Relaxed structures: V4CrIr5

Films of V4CrIr5 were cut with (110) or (101) faces. Each has the bulk's composition, and bare surfaces. Indices refer to the conventional cell of the ordered crystal (P4/mmm). On the tetragonal axes of the simpler crystal in which V and Cr aren't told apart, (110) is of the type {110} and (101) is of the type {501}. The in-plane lattice was held at the bulk's, and all atoms relaxed.

The (110) surface of V4CrIr5 (P4/mmm), 7.6 Å film, relaxed in r2SCAN:
40
Lattice="18.2677 0 0 0 3.8419 0 0 0 18.725" pbc="T T F"
Ir 1.952 0 6.549
Ir 5.527 0 6.504
Ir 9.134 0 6.496
Ir 12.741 0 6.504
Ir 16.316 0 6.549
V 3.599 1.921 6.641
V 7.28 1.921 6.564
V 10.988 1.921 6.564
V 14.669 1.921 6.641
Cr 0 1.921 6.704
Cr 0 0 8.112
V 3.67 0 8.44
V 7.324 0 8.409
V 10.944 0 8.409
V 14.598 0 8.44
Ir 1.784 1.921 8.428
Ir 5.514 1.921 8.396
Ir 9.134 1.921 8.384
Ir 12.754 1.921 8.396
Ir 16.484 1.921 8.428
Ir 1.784 0 10.297
Ir 5.514 0 10.329
Ir 9.134 0 10.34
Ir 12.754 0 10.329
Ir 16.484 0 10.297
V 3.67 1.921 10.285
V 7.324 1.921 10.316
V 10.944 1.921 10.316
V 14.598 1.921 10.285
Cr 0 1.921 10.613
Cr 0 0 12.021
V 3.599 0 12.084
V 14.669 0 12.084
V 7.28 0 12.161
V 10.988 0 12.161
Ir 1.952 1.921 12.176
Ir 5.527 1.921 12.221
Ir 9.134 1.921 12.229
Ir 12.741 1.921 12.221
Ir 16.316 1.921 12.176

The (110) surface of V4CrIr5 (P4/mmm), 7.6 Å film, relaxed in PBEsol:
40
Lattice="18.2579 0 0 0 3.8167 0 0 0 18.725" pbc="T T F"
Ir 5.504 0 6.525
Ir 9.129 0 6.519
Ir 12.754 0 6.525
Ir 1.886 0 6.586
Ir 16.372 0 6.586
V 3.639 1.908 6.643
V 7.294 1.908 6.576
V 10.964 1.908 6.576
V 14.619 1.908 6.643
Cr 0 1.908 6.735
Cr 0 0 8.21
V 3.667 0 8.43
V 7.316 0 8.414
V 10.942 0 8.414
V 14.591 0 8.43
Ir 1.798 1.908 8.432
Ir 5.505 1.908 8.405
Ir 9.129 1.908 8.398
Ir 12.753 1.908 8.405
Ir 16.46 1.908 8.432
Ir 1.798 0 10.293
Ir 5.505 0 10.32
Ir 9.129 0 10.326
Ir 12.753 0 10.32
Ir 16.46 0 10.293
V 3.667 1.908 10.295
V 7.316 1.908 10.311
V 10.942 1.908 10.311
V 14.591 1.908 10.295
Cr 0 1.908 10.515
Cr 0 0 11.99
V 3.639 0 12.082
V 7.294 0 12.149
V 10.964 0 12.149
V 14.619 0 12.082
Ir 1.886 1.908 12.139
Ir 16.372 1.908 12.139
Ir 5.504 1.908 12.2
Ir 9.129 1.908 12.206
Ir 12.754 1.908 12.2

The (101) surface of V4CrIr5 (P4/mmm), 10.7 Å film, relaxed in r2SCAN:
40
Lattice="18.4686 0 0 0 2.7167 0 0 0 23.164" pbc="T T F"
V 10.72 0 6.621
Ir 1.787 1.358 6.851
Ir 4.99 1.358 7.121
V 14.469 0 7.258
Ir 8.739 1.358 7.422
Cr 18.32 0 7.853
Ir 12.426 1.358 7.886
V 6.705 0 8.275
V 3.296 0 8.397
Ir 16.245 1.358 8.463
V 10.262 0 8.97
Ir 1.263 1.358 9.415
V 14.103 0 9.626
Ir 5.119 1.358 9.905
Ir 8.092 1.358 10.111
Cr 17.695 0 10.192
Ir 11.959 1.358 10.555
V 3.006 0 10.994
Ir 15.749 1.358 11.194
V 9.937 0 11.485
V 6.557 0 11.679
Ir 0.745 1.358 11.97
V 13.489 0 12.17
Ir 4.535 1.358 12.609
Cr 17.268 0 12.972
Ir 8.402 1.358 13.053
Ir 11.375 1.358 13.259
V 2.391 0 13.538
Ir 15.231 1.358 13.749
V 6.232 0 14.194
Ir 0.249 1.358 14.701
V 13.199 0 14.767
V 9.789 0 14.889
Cr 16.642 0 15.311
Ir 4.068 1.358 15.278
Ir 7.755 1.358 15.742
V 2.025 0 15.906
Ir 11.504 1.358 16.043
Ir 14.707 1.358 16.313
V 5.774 0 16.543

The (101) surface of V4CrIr5 (P4/mmm), 10.7 Å film, relaxed in PBEsol:
40
Lattice="18.4563 0 0 0 2.6988 0 0 0 23.164" pbc="T T F"
V 10.718 0 6.635
Ir 1.799 1.349 6.881
Ir 4.955 1.349 7.141
V 14.458 0 7.278
Ir 8.743 1.349 7.445
Cr 18.298 0 7.854
Ir 12.413 1.349 7.925
V 6.699 0 8.259
V 3.296 0 8.439
Ir 16.228 1.349 8.503
V 10.25 0 9.004
Ir 1.248 1.349 9.415
V 14.077 0 9.65
Ir 5.119 1.349 9.906
Ir 8.084 1.349 10.102
Cr 17.681 0 10.225
Ir 11.945 1.349 10.572
V 3 0 11
Ir 15.723 1.349 11.203
V 9.917 0 11.486
V 6.566 0 11.678
Ir 0.76 1.349 11.961
V 13.483 0 12.164
Ir 4.538 1.349 12.592
Cr 17.258 0 12.939
Ir 8.399 1.349 13.062
Ir 11.364 1.349 13.258
V 2.407 0 13.514
Ir 15.235 1.349 13.749
V 6.233 0 14.16
V 13.187 0 14.724
Ir 0.255 1.349 14.661
V 9.784 0 14.905
Ir 4.071 1.349 15.239
Cr 16.641 0 15.31
Ir 7.74 1.349 15.719
V 2.026 0 15.886
Ir 11.528 1.349 16.023
Ir 14.684 1.349 16.283
V 5.765 0 16.529
